Magnetic moments of Dy2Mn17C3 (R-3m)

The starting structure is that of Ho2Fe17C3 (R-3m), with Ho replaced by Dy, and Fe replaced by Mn.

VASP relaxed the atoms and the lattice in PBE, with PBE PAW potentials (C, Mn_pv, Dy_3), a 520 eV cutoff, Gaussian smearing of 0.1 eV and 4×4×4 k-points along the computed cell's own vectors. The spins are collinear and spin–orbit coupling is left out, so no moment has an orbital part. An atom's moment is the part within a sphere round it, so the atoms' moments needn't add up to the cell's. In a test, such moments on V to Ni lay typically 0.2 to 0.4 μB from measured ordered moments. In a test, a search of spin orders like the one below ended with antiparallel spins for three in four known antiferromagnets, and with parallel ones for seven in eight ferromagnets.

Computing times, on virtual CPUs of a shared Intel Xeon server
Method | k-points | Work | Runs | Total CPU time
PBE (VASP) | 4×4×4 | 1 cell of 22 atoms, relaxed | 8 | 11 h
A total includes any relaxation, mostly from another method's geometry, and further runs for band edges, spin states, other properties or references, whose cells and meshes can differ.

The 4f electrons of Dy are frozen in the core, as in Dy³⁺, so no computed moment includes theirs. By Hund's rules the free ion has 10 μB, from spin and orbit together, and a crystal's field can lower that. The PBE formation energy is against the pure elements, each relaxed by the same method, and has no fitted corrections. In a test on known compounds, such values lay typically 0.05 eV per atom from measured enthalpies, and over 0.18 in one case of ten. It doesn't show whether the crystal is stable against other compounds.

The crystal is trigonal, R-3m (No. 166, hexagonal axes), with a = 8.553 Å, c = 12.500 Å. These and the sites are of the conventional cell, and the computed one has 22 atoms.

Element | Site | Position | Spin moment in PBE, without the 4f electrons of Dy (μB)
C | 9e | 0, 1/2, 0 | −0.07
Mn | 9d | 0, 1/2, 1/2 | −1.49
Mn | 18f | 0, 0.2796, 0 | 0.23
Mn | 18h | 0.1573, 0.3147, 0.1812 | 1.83
Mn | 6c | 0, 0, 0.0934 | −1.59
Dy | 6c | 0, 0, 0.3507 | −0.06

Property | Method and value
Net spin moment of the 22-atom cell, without the 4f electrons of Dy | PBE gives 4.32 μB
Formation energy | PBE gives −0.100 eV/atom
Volume | PBE gives 12.00 Å³ per atom

In PBE the state given has antiparallel spins that don't cancel, and no gap or one of under 0.1 eV. Its spins started with sizes of 4 μB on some of the Mn. The crystal was first relaxed from a start with parallel spins, and two other patterns of signs were then tried at that geometry. The lower lay 9 meV per atom of Mn below the first state, so it was relaxed in its turn and is the one given. The first had antiparallel spins that don't cancel, with a net moment of 8.44 μB for this cell. So small a difference leaves the true order open. The relaxation kept the symmetry of the atoms and their starting spins. Any distortions of under 0.02 Å were then averaged out.